Computed properties of Cu2CrGaO4 (C2/m)

The starting structure is a calculated one from the Open Quantum Materials Database.

Structure relaxed by PBEsol in our DFT code. Also run on that structure: the hybrid HSE06 (VASP). Relaxed separately: the machine-learned potential PET-OMat-S and r2SCAN (our DFT code).

Computing times, on virtual CPUs of a shared AMD EPYC server
Method | k-points | One run
PBEsol (our DFT code) | 8×5×2 | 77 s on 1 CPU
r2SCAN (our DFT code) | 8×5×2 | 57 s on 1 CPU
mBEEF (VASP) | 8×5×2 | not given
HSE06 (VASP) | 5×3×1 | not given
HSEsol (VASP) | 5×3×1 | not given
PET-OMat-S | n/a | under 1 s on 1 CPU
PBEsol+DMFT (w2dynamics) | 14×14×4 | not given
One run is the wall time to compute the 16-atom cell from scratch, at fixed geometry with those k-points, plus any analysis of its bands, orbitals and charges, which differs between methods. DMFT's k-points and times are for primitive cells, which can have fewer atoms, and one run covers its bands and all the iterations of its loop.

The relaxed crystal lies within 0.1 Å of the higher symmetry P-3m1. In a test of crystals so near a higher symmetry, about one in twenty had stopped over 1 meV per atom short of its minimum. Bulk Cu2CrGaO4 was computed with one antiparallel order, which can lower its symmetry. At its relaxed geometry under PBEsol, the parallel order ends about 55 meV per magnetic atom higher, and no other order was tried.

data_Cu2CrGaO4
_symmetry_space_group_name_H-M 'C2/m'
_symmetry_Int_Tables_number 12
_cell_length_a 5.066
_cell_length_b 2.968
_cell_length_c 11.408
_cell_angle_alpha 90
_cell_angle_beta 90.32
_cell_angle_gamma 90
loop_
_atom_site_label
_atom_site_fract_x
_atom_site_fract_y
_atom_site_fract_z
O1 0.3348 0 0.0895
O2 0.3356 0 0.4112
Cr1 0 0 0.5
Cu1 0.3356 0 0.2512
Ga1 0 0 0

Cr has 6 O at 1.98 Å; Ga has 6 O at 1.98 to 1.99 Å.

Property | PBEsol | HSE06 | PET-OMat-S | r2SCAN
Band gap (eV) | 1.06 | 2.93 | n/a | 1.64
Formation energy (eV/atom) | −1.405 | n/a | n/a | −1.636
Volume per atom (Å³) | 10.72 | n/a | 11.43 | 10.86
Bulk modulus (GPa) | 169 | n/a | 146 | 175
Harmonic-mean electron mass (m_e) | 0.629 | n/a | n/a | 0.596
Shear modulus (GPa) | 59 | n/a | 49 | 64
Debye temperature from elasticity (K) | 473 | n/a | 437 | 492

In PBEsol the gap is indirect; the valence edge is mainly Cr d and Cu d. Dynamical mean-field theory (PBEsol+DMFT in w2dynamics; U = 5.7 eV and J = 0.7 eV on Cr d; a static U of 8 eV on O p) describes the paramagnet at 600 K. Such results depend on U and J, and a gap is typically 0.6 eV off. The paramagnet is an insulator, whose states are 1% Cr d just below the gap and 67% just above. It has a gap of about 1.7 eV and unscreened d moments of up to 2.9 μB.

At 0 K, PBEsol finds no imaginary vibration at the zone centre.